Relaxed structures: HgGeO3

In HgGeO3, one O atom in 18 (2-fold site) was replaced by N or P. All runs used one cell of 30 atoms, in which the atoms and the lattice relaxed.

HgGeO3 (R32), relaxed in PBE (VASP):
{"group": "R32", "cell": {"a": 5.575, "c": 13.672}, "sites": [["Ge", "6c", 0, 0, 0.105], ["Hg", "6c", 0, 0, 0.3795], ["O", "9d", 0, 0.7508, 0], ["O", "9e", 0, 0.3757, 0.5]]}

HgGeO3 (R32), relaxed in rSCAN (VASP):
{"group": "R32", "cell": {"a": 5.506, "c": 13.437}, "sites": [["Ge", "6c", 0, 0, 0.1048], ["Hg", "6c", 0, 0, 0.3791], ["O", "9d", 0, 0.7512, 0], ["O", "9e", 0, 0.3769, 0.5]]}

HgGeO3 (R32), relaxed in LDA (CP2K):
{"group": "R32", "cell": {"a": 5.447, "c": 13.262}, "sites": [["Ge", "6c", 0, 0, 0.1058], ["Hg", "6c", 0, 0, 0.3792], ["O", "9d", 0, 0.7509, 0], ["O", "9e", 0, 0.3734, 0.5]]}

N substituting for O (2-fold site) in HgGeO3 (R32), 1 in 18, relaxed in PBE (VASP):
{"group": "C2", "cell": {"a": 9.885, "b": 5.434, "c": 13.705, "beta": 91.46}, "sites": [["Ge", "4c", 0.0023, 0.0071, 0.1048], ["Ge", "4c", 0.1624, 0.5055, 0.7719], ["Ge", "4c", 0.1661, 0.4836, 0.5608], ["Hg", "4c", 0.0071, 0.0071, 0.3894], ["Hg", "4c", 0.164, 0.5061, 0.2872], ["Hg", "4c", 0.1734, 0.5159, 0.0473], ["N", "2b", 0, 0.3292, 0.5], ["O", "2a", 0, 0.7543, 0], ["O", "4c", 0.0176, 0.319, 0.8315], ["O", "4c", 0.0375, 0.6327, 0.6613], ["O", "4c", 0.1222, 0.1367, 0.0006], ["O", "4c", 0.1394, 0.816, 0.8341], ["O", "4c", 0.1623, 0.2454, 0.672], ["O", "4c", 0.1699, 0.8761, 0.1645], ["O", "4c", 0.1921, 0.7839, 0.4932], ["O", "4c", 0.2161, 0.1231, 0.3306]]}

N substituting for O (2-fold site) in HgGeO3 (R32), 1 in 18, relaxed in rSCAN (VASP):
{"group": "C2", "cell": {"a": 9.725, "b": 5.386, "c": 13.467, "beta": 91.32}, "sites": [["Ge", "4c", 0.0028, 0.0072, 0.1046], ["Ge", "4c", 0.1626, 0.505, 0.7719], ["Ge", "4c", 0.1662, 0.4845, 0.5611], ["Hg", "4c", 0.0059, 0.0058, 0.3882], ["Hg", "4c", 0.1647, 0.5047, 0.2868], ["Hg", "4c", 0.1728, 0.5145, 0.046], ["N", "2b", 0, 0.3306, 0.5], ["O", "2a", 0, 0.7548, 0], ["O", "4c", 0.0173, 0.3199, 0.8318], ["O", "4c", 0.038, 0.6306, 0.6613], ["O", "4c", 0.122, 0.1356, 0.9999], ["O", "4c", 0.1383, 0.8168, 0.8333], ["O", "4c", 0.1626, 0.2453, 0.6722], ["O", "4c", 0.1707, 0.8799, 0.1642], ["O", "4c", 0.1917, 0.7857, 0.4934], ["O", "4c", 0.2156, 0.1219, 0.3312]]}

N substituting for O (2-fold site) in HgGeO3 (R32), 1 in 18, relaxed in LDA (CP2K):
{"group": "C2", "cell": {"a": 9.647, "b": 5.309, "c": 13.3, "beta": 91.49}, "sites": [["Ge", "4c", 0.0025, 0.0078, 0.1056], ["Ge", "4c", 0.1622, 0.506, 0.7727], ["Ge", "4c", 0.1657, 0.4827, 0.5598], ["Hg", "4c", 0.0073, 0.0066, 0.3886], ["Hg", "4c", 0.1644, 0.5054, 0.2878], ["Hg", "4c", 0.1735, 0.5158, 0.0469], ["N", "2b", 0, 0.3274, 0.5], ["O", "2a", 0, 0.754, 0], ["O", "4c", 0.0159, 0.3219, 0.8317], ["O", "4c", 0.0375, 0.6322, 0.6615], ["O", "4c", 0.1221, 0.1366, 0.0003], ["O", "4c", 0.1402, 0.8187, 0.8339], ["O", "4c", 0.1618, 0.2445, 0.6726], ["O", "4c", 0.1702, 0.8753, 0.1644], ["O", "4c", 0.191, 0.7838, 0.4925], ["O", "4c", 0.216, 0.1218, 0.3307]]}
